Tetragonal Nb4TaN5 from first principles

Nb4TaN5 was modelled from Nb4VN5 (I4/mmm; itself made from NbN by substitution) by replacing V by Ta.

We optimised the atoms and lattice with plane-wave PBE, keeping the symmetry. For comparison we relaxed it with the machine-learned potential MACE-MPA-0 and r2SCAN.

Computing times, on virtual CPUs of a shared Intel Xeon (Granite Rapids) server
Method | k-points | One run
PBE | 11×11×11 | 98 s on 1 CPU
r2SCAN | 11×11×11 | 2.8 min on 1 CPU
HSE06 | 6×6×6 | 58 s on 8 CPUs
MACE-MPA-0 | n/a | under 1 s on 1 CPU
One run is the wall time to compute the 10-atom cell from scratch, at fixed geometry with those k-points, plus any analysis of its bands, orbitals and charges, which differs between methods.

A machine-learned potential finds that this structure, once disturbed, distorts and gains at least 35 meV per atom. The density of states is a broadened average over interpolated bands, and can be 20% or more from the value at the Fermi level itself.

The crystal is tetragonal, I4/mmm (No. 139), with a = 3.116 Å, c = 22.315 Å. Its sites are N 4e (0, 0, 0.4045), 2a (0, 0, 0), 4e (0, 0, 0.2048); Ta 2b (0, 0, 1/2); Nb 4e (0, 0, 0.1049), 4e (0, 0, 0.3057).

At 0 K, MACE-MPA-0 finds it unstable, with imaginary vibration in a supercell of 40 atoms (down to 76i cm⁻¹).

Formation energy (eV/atom): PBE gives −0.950, MACE-MPA-0 gives −0.955, r2SCAN gives −1.112
Volume per atom (Å³): PBE gives 10.83, MACE-MPA-0 gives 11.05, r2SCAN gives 10.76
Bulk modulus (GPa): MACE-MPA-0 gives 308
Density of states at E_F (states/eV per atom): PBE gives 0.49, r2SCAN gives 0.46

It has no band gap in PBE, and the states at the Fermi level are mainly Nb d.